Relaxed structures: BiSb3Te6

Biaxial strain was applied to BiSb3Te6 in the (0001) plane. Positive strain is tensile. The atoms and the rest of the lattice relaxed, so that the only stress is the imposed one.

BiSb3Te6 (R3m), -1% biaxial strain in the (0001) plane, relaxed in PBE+D3(BJ) (VASP):
{"group": "R3m", "cell": {"a": 4.258, "c": 60.523}, "sites": [["Bi", "3a", 0, 0, 0.8004], ["Sb", "3a", 0, 0, 0.2006], ["Sb", "3a", 0, 0, 0.3005], ["Sb", "3a", 0, 0, 0.6987], ["Te", "3a", 0, 0, 0.1039], ["Te", "3a", 0, 0, 0.3938], ["Te", "3a", 0, 0, 0.5015], ["Te", "3a", 0, 0, 0.6054], ["Te", "3a", 0, 0, 0.8956], ["Te", "3a", 0, 0, 0.9996]]}

BiSb3Te6 (R3m), -0.5% biaxial strain in the (0001) plane, relaxed in PBE+D3(BJ) (VASP):
{"group": "R3m", "cell": {"a": 4.28, "c": 60.197}, "sites": [["Bi", "3a", 0, 0, 0.1996], ["Sb", "3a", 0, 0, 0.3013], ["Sb", "3a", 0, 0, 0.6995], ["Sb", "3a", 0, 0, 0.7993], ["Te", "3a", 0, 0, 0.0004], ["Te", "3a", 0, 0, 0.1043], ["Te", "3a", 0, 0, 0.3947], ["Te", "3a", 0, 0, 0.4985], ["Te", "3a", 0, 0, 0.6062], ["Te", "3a", 0, 0, 0.8962]]}

BiSb3Te6 (R3m), +0.5% biaxial strain in the (0001) plane, relaxed in PBE+D3(BJ) (VASP):
{"group": "R3m", "cell": {"a": 4.323, "c": 59.556}, "sites": [["Bi", "3a", 0, 0, 0.1997], ["Sb", "3a", 0, 0, 0.3012], ["Sb", "3a", 0, 0, 0.6996], ["Sb", "3a", 0, 0, 0.7993], ["Te", "3a", 0, 0, 0.0004], ["Te", "3a", 0, 0, 0.1043], ["Te", "3a", 0, 0, 0.3947], ["Te", "3a", 0, 0, 0.4985], ["Te", "3a", 0, 0, 0.6061], ["Te", "3a", 0, 0, 0.8962]]}

BiSb3Te6 (R3m), +1% biaxial strain in the (0001) plane, relaxed in PBE+D3(BJ) (VASP):
{"group": "R3m", "cell": {"a": 4.344, "c": 59.228}, "sites": [["Bi", "3a", 0, 0, 0.8003], ["Sb", "3a", 0, 0, 0.2008], ["Sb", "3a", 0, 0, 0.3004], ["Sb", "3a", 0, 0, 0.6988], ["Te", "3a", 0, 0, 0.1038], ["Te", "3a", 0, 0, 0.3939], ["Te", "3a", 0, 0, 0.5015], ["Te", "3a", 0, 0, 0.6053], ["Te", "3a", 0, 0, 0.8958], ["Te", "3a", 0, 0, 0.9996]]}

BiSb3Te6 (R3m), +1% biaxial strain in the (0001) plane, other dimensions held, relaxed in PBE+D3(BJ) (VASP):
{"group": "R3m", "cell": {"a": 4.344, "c": 59.889}, "sites": [["Bi", "3a", 0, 0, 0.8004], ["Sb", "3a", 0, 0, 0.2006], ["Sb", "3a", 0, 0, 0.3005], ["Sb", "3a", 0, 0, 0.6986], ["Te", "3a", 0, 0, 0.1042], ["Te", "3a", 0, 0, 0.3935], ["Te", "3a", 0, 0, 0.5015], ["Te", "3a", 0, 0, 0.6056], ["Te", "3a", 0, 0, 0.8954], ["Te", "3a", 0, 0, 0.9996]]}
